Tetragonal Tl2PtCl4Br2 from first principles

The starting structure is a calculated one from the Alexandria database (agm004565042).

Structure relaxed by HSE06 in our DFT code. Also run on that structure: r2SCAN+SOC (our DFT code). Relaxed separately: r2SCAN (our DFT code).

Computing times, on virtual CPUs of a shared AMD EPYC server
Method | k-points | One run
HSE06 (our DFT code) | 5×5×5 | 42 s on 4 CPUs
HSE06 (VASP) | 2×2×2 | not given
r2SCAN (our DFT code) | 5×5×5 | 41 s on 1 CPU
r2SCAN+SOC (our DFT code) | 5×5×5 | 43 s on 2 CPUs
HISS (our DFT code) | 2×2×2 | 40 s on 1 CPU
One run is the wall time to compute the 9-atom cell from scratch, at fixed geometry with those k-points, plus any analysis of its bands, orbitals and charges, which differs between methods. Semilocal runs correct the energies, forces and stresses of HSE06 (VASP) and HISS (our DFT code) for a coarse k-mesh, and a single run's time leaves them out.

The formation energy's elemental references include the Br2 molecule.

The crystal is tetragonal (I4/mmm). Its primitive cell in POSCAR format:
Tl2PtCl4Br2
1.0
-3.5938 3.5938 5.1078
3.5938 -3.5938 5.1078
3.5938 3.5938 -5.1078
Cl Br Pt Tl
4 2 1 2
Direct
0.2282 0.2282 0.4565
0.7718 0.7718 0.5435
0.2282 0.7718 0
0.7718 0.2282 0
0.2412 0.2412 0
0.7588 0.7588 0
0 0 0
0.75 0.25 0.5
0.25 0.75 0.5

Pt has 2 Br at 2.46 and 4 Cl at 2.32 Å.

At 0 K, PBEsol in our DFT code finds a vibration that is very soft or unstable.

Property | HSE06 | r2SCAN | r2SCAN+SOC
Band gap (eV) | 2.49 | 1.50 | 1.62
Formation energy (eV/atom) | −0.838 | −0.938 | n/a
Volume per atom (Å³) | 29.32 | 27.94 | n/a
Harmonic-mean electron mass (m_e) | n/a | 0.573 | 0.652
Harmonic-mean hole mass (m_e) | n/a | 1.14 | n/a

In HSE06 the gap is indirect; the valence edge is mainly Br p; the conduction edge is mainly Pt d and Br p. HLE16 in the program VASP disagrees on the harmonic-mean hole mass, giving 1.88 m_e.